Relaxed structures: Pd13Cu3

One point defect at a time was put into Pd13Cu3: Pd-on-Cu antisite (next to 2 Cu and 10 Pd); Cu vacancy (next to 1 Cu and 11 Pd); C interstitial. The perfect cell has 32 atoms. Its lattice was held, and the atoms relaxed.

Pd13Cu3 (Amm2), relaxed in r2SCAN+D3(BJ):
{"group": "Amm2", "cell": {"a": 7.636, "b": 7.67, "c": 7.689}, "sites": [["Cu", "2b", 0.5, 0, 0.4958], ["Cu", "4c", 0.2511, 0, 0.248], ["Pd", "2a", 0, 0, 0.0005], ["Pd", "2a", 0, 0, 0.4921], ["Pd", "2b", 0.5, 0, 0.0006], ["Pd", "4c", 0.2556, 0, 0.7438], ["Pd", "4d", 0, 0.2477, 0.2459], ["Pd", "4e", 0.5, 0.2415, 0.2492], ["Pd", "8f", 0.2538, 0.2477, 0.4962]]}

A neutral Pd-on-Cu antisite (next to 2 Cu and 10 Pd) in Pd13Cu3 (Amm2), 32-atom cell, relaxed in r2SCAN:
{"group": "Imm2", "cell": {"a": 7.718, "b": 15.379, "c": 7.735}, "sites": [["Cu", "2a", 0, 0, 0.5044], ["Cu", "4d", 0, 0.125, 0.7508], ["Cu", "4d", 0, 0.3755, 0.755], ["Pd", "2a", 0, 0, 0.9996], ["Pd", "2b", 0, 0.5, 0.5065], ["Pd", "2b", 0, 0.5, 0.9995], ["Pd", "4c", 0.2396, 0, 0.7478], ["Pd", "4c", 0.2476, 0.5, 0.7563], ["Pd", "4d", 0, 0.1232, 0.2574], ["Pd", "4d", 0, 0.2495, 0.9995], ["Pd", "4d", 0, 0.2517, 0.5075], ["Pd", "4d", 0, 0.376, 0.2515], ["Pd", "8e", 0.2463, 0.1242, 0.5044], ["Pd", "8e", 0.2467, 0.2506, 0.7537], ["Pd", "8e", 0.2491, 0.1237, 0.0027]]}

A neutral Pd-on-Cu antisite (next to 2 Cu and 10 Pd) in Pd13Cu3 (Amm2), 32-atom cell, relaxed in PBEsol:
{"group": "Imm2", "cell": {"a": 7.651, "b": 15.28, "c": 7.674}, "sites": [["Cu", "2a", 0, 0, 0.5046], ["Cu", "4d", 0, 0.1249, 0.7511], ["Cu", "4d", 0, 0.3754, 0.7546], ["Pd", "2a", 0, 0, 0], ["Pd", "2b", 0, 0.5, 0.5062], ["Pd", "2b", 0, 0.5, 0.9999], ["Pd", "4c", 0.2409, 0, 0.7488], ["Pd", "4c", 0.2479, 0.5, 0.7557], ["Pd", "4d", 0, 0.1234, 0.2569], ["Pd", "4d", 0, 0.2497, 0.9999], ["Pd", "4d", 0, 0.2513, 0.507], ["Pd", "4d", 0, 0.3758, 0.2519], ["Pd", "8e", 0.2468, 0.1242, 0.5042], ["Pd", "8e", 0.2471, 0.2505, 0.7536], ["Pd", "8e", 0.2491, 0.1241, 0.0028]]}

A neutral Pd-on-Cu antisite (next to 2 Cu and 10 Pd) in Pd13Cu3 (Amm2), 32-atom cell, relaxed in r2SCAN+D3(BJ):
{"group": "Imm2", "cell": {"a": 7.67, "b": 15.273, "c": 7.689}, "sites": [["Cu", "2a", 0, 0, 0.5046], ["Cu", "4d", 0, 0.125, 0.7507], ["Cu", "4d", 0, 0.3756, 0.755], ["Pd", "2a", 0, 0, 0.9994], ["Pd", "2b", 0, 0.5, 0.5065], ["Pd", "2b", 0, 0.5, 0.9995], ["Pd", "4c", 0.2395, 0, 0.7478], ["Pd", "4c", 0.2477, 0.5, 0.7564], ["Pd", "4d", 0, 0.1232, 0.2575], ["Pd", "4d", 0, 0.2495, 0.9995], ["Pd", "4d", 0, 0.2519, 0.5076], ["Pd", "4d", 0, 0.376, 0.2515], ["Pd", "8e", 0.2462, 0.1243, 0.5045], ["Pd", "8e", 0.2467, 0.2507, 0.7537], ["Pd", "8e", 0.2491, 0.1237, 0.0026]]}

A neutral Cu vacancy (next to 1 Cu and 11 Pd) in Pd13Cu3 (Amm2), 32-atom cell, relaxed in r2SCAN:
31
Lattice="0 7.7184 0 0 0 -7.7347 -7.6893 -3.8592 -3.8673" pbc="T T T"
Pd -7.687 0 -11.546
Pd -3.847 -1.867 -9.662
Cu -5.76 0 -9.651
Pd -3.847 1.867 -9.662
Pd -7.686 -1.917 -9.634
Pd -7.686 1.917 -9.634
Pd -5.726 3.859 -9.617
Pd -5.738 -1.959 -7.693
Pd -7.684 0 -7.732
Pd -3.85 0 -7.73
Pd -1.95 1.944 -7.704
Pd -5.738 1.959 -7.693
Pd -7.678 3.859 -7.66
Cu -3.836 3.859 -7.717
Pd -1.95 5.775 -7.704
Pd -7.674 -1.966 -5.768
Pd -5.723 0 -5.752
Pd -7.674 1.966 -5.768
Pd -3.865 2.021 -5.799
Cu -1.933 3.859 -5.787
Pd -3.865 5.697 -5.799
Pd -1.973 0 -5.749
Pd -7.678 3.859 -3.876
Pd -3.861 3.859 -3.88
Pd -5.739 -1.919 -3.845
Cu -3.849 0 -3.841
Pd -5.739 1.919 -3.845
Pd -1.954 1.914 -3.841
Pd -1.954 5.804 -3.841
Cu -1.927 0 -1.917
Pd -1.957 3.859 -1.891

A neutral Cu vacancy (next to 1 Cu and 11 Pd) in Pd13Cu3 (Amm2), 32-atom cell, relaxed in PBEsol:
31
Lattice="0 7.6512 0 0 0 -7.6742 -7.64 -3.8256 -3.8371" pbc="T T T"
Pd -7.636 0 -11.46
Pd -7.637 -1.902 -9.56
Pd -3.824 -1.86 -9.583
Cu -5.722 0 -9.576
Pd -7.637 1.902 -9.56
Pd -3.824 1.86 -9.583
Pd -5.694 3.826 -9.545
Pd -7.633 0 -7.669
Pd -3.826 0 -7.667
Cu -3.814 3.826 -7.651
Pd -5.705 -1.943 -7.631
Pd -5.705 1.943 -7.631
Pd -1.933 1.925 -7.645
Pd -7.629 3.826 -7.604
Pd -1.933 5.727 -7.645
Pd -7.625 -1.946 -5.724
Pd -5.691 0 -5.709
Pd -1.954 0 -5.707
Pd -7.625 1.946 -5.724
Pd -3.838 1.993 -5.75
Cu -1.92 3.826 -5.74
Pd -3.838 5.658 -5.75
Pd -5.706 -1.907 -3.818
Cu -3.824 0 -3.81
Pd -5.706 1.907 -3.818
Pd -1.937 1.9 -3.811
Pd -7.628 3.826 -3.846
Pd -3.836 3.826 -3.848
Pd -1.937 5.752 -3.811
Cu -1.916 0 -1.902
Pd -1.941 3.826 -1.878

A neutral Cu vacancy (next to 1 Cu and 11 Pd) in Pd13Cu3 (Amm2), 32-atom cell, relaxed in r2SCAN+D3(BJ):
31
Lattice="0 7.6699 0 0 0 -7.6892 -7.6363 -3.835 -3.8446" pbc="T T T"
Pd -7.632 0 -11.479
Pd -7.632 -1.906 -9.577
Pd -3.823 -1.856 -9.605
Cu -5.719 0 -9.595
Pd -7.632 1.906 -9.577
Pd -3.823 1.856 -9.605
Pd -5.686 3.835 -9.561
Pd -7.629 0 -7.686
Pd -3.825 0 -7.685
Pd -1.936 1.931 -7.659
Cu -3.811 3.835 -7.668
Pd -1.936 5.739 -7.659
Pd -5.698 -1.951 -7.644
Pd -5.698 1.951 -7.644
Pd -7.624 3.835 -7.612
Pd -3.84 2.013 -5.765
Cu -1.917 3.835 -5.753
Pd -3.84 5.657 -5.765
Pd -7.62 -1.956 -5.734
Pd -5.682 0 -5.717
Pd -1.961 0 -5.715
Pd -7.62 1.956 -5.734
Pd -7.624 3.835 -3.857
Pd -3.837 3.835 -3.86
Pd -5.699 -1.911 -3.825
Cu -3.823 0 -3.817
Pd -5.699 1.911 -3.825
Pd -1.941 1.903 -3.819
Pd -1.941 5.767 -3.819
Cu -1.917 0 -1.907
Pd -1.945 3.835 -1.88

A neutral C interstitial in Pd13Cu3 (Amm2), 32-atom cell, relaxed in r2SCAN:
{"group": "Imm2", "cell": {"a": 7.718, "b": 15.379, "c": 7.735}, "sites": [["C", "2a", 0, 0, 0.2539], ["Cu", "4d", 0, 0.1263, 0.7523], ["Cu", "4d", 0, 0.2492, 0.5048], ["Cu", "4d", 0, 0.3738, 0.7525], ["Pd", "2a", 0, 0, 0.5159], ["Pd", "2a", 0, 0, 0.9938], ["Pd", "2b", 0, 0.5, 0.003], ["Pd", "2b", 0, 0.5, 0.5036], ["Pd", "4c", 0.2384, 0.5, 0.7536], ["Pd", "4c", 0.2492, 0, 0.7542], ["Pd", "4d", 0, 0.1299, 0.2557], ["Pd", "4d", 0, 0.249, 0.9994], ["Pd", "4d", 0, 0.3711, 0.2549], ["Pd", "8e", 0.2398, 0.2511, 0.7509], ["Pd", "8e", 0.2434, 0.3716, 0.5003], ["Pd", "8e", 0.2494, 0.3718, 0.0073]]}

A neutral C interstitial in Pd13Cu3 (Amm2), 32-atom cell, relaxed in PBEsol:
{"group": "Imm2", "cell": {"a": 7.651, "b": 15.28, "c": 7.674}, "sites": [["C", "2a", 0, 0, 0.2537], ["Cu", "4d", 0, 0.1263, 0.7524], ["Cu", "4d", 0, 0.2493, 0.5048], ["Cu", "4d", 0, 0.3737, 0.7524], ["Pd", "2a", 0, 0, 0.516], ["Pd", "2a", 0, 0, 0.9933], ["Pd", "2b", 0, 0.5, 0.0035], ["Pd", "2b", 0, 0.5, 0.503], ["Pd", "4c", 0.2382, 0.5, 0.7535], ["Pd", "4c", 0.2499, 0, 0.7541], ["Pd", "4d", 0, 0.13, 0.2556], ["Pd", "4d", 0, 0.2492, 0.9996], ["Pd", "4d", 0, 0.3714, 0.2548], ["Pd", "8e", 0.2408, 0.2509, 0.7513], ["Pd", "8e", 0.2441, 0.3718, 0.5006], ["Pd", "8e", 0.2493, 0.372, 0.0069]]}

A neutral C interstitial in Pd13Cu3 (Amm2), 32-atom cell, relaxed in r2SCAN+D3(BJ):
{"group": "Imm2", "cell": {"a": 7.67, "b": 15.273, "c": 7.689}, "sites": [["C", "2a", 0, 0, 0.2539], ["Cu", "4d", 0, 0.1263, 0.7522], ["Cu", "4d", 0, 0.2493, 0.5049], ["Cu", "4d", 0, 0.3738, 0.7523], ["Pd", "2a", 0, 0, 0.5165], ["Pd", "2a", 0, 0, 0.9932], ["Pd", "2b", 0, 0.5, 0.0032], ["Pd", "2b", 0, 0.5, 0.5034], ["Pd", "4c", 0.2378, 0.5, 0.7536], ["Pd", "4c", 0.2494, 0, 0.7542], ["Pd", "4d", 0, 0.1303, 0.2558], ["Pd", "4d", 0, 0.249, 0.9993], ["Pd", "4d", 0, 0.371, 0.255], ["Pd", "8e", 0.2396, 0.251, 0.7509], ["Pd", "8e", 0.2437, 0.3717, 0.5005], ["Pd", "8e", 0.2496, 0.3718, 0.0071]]}
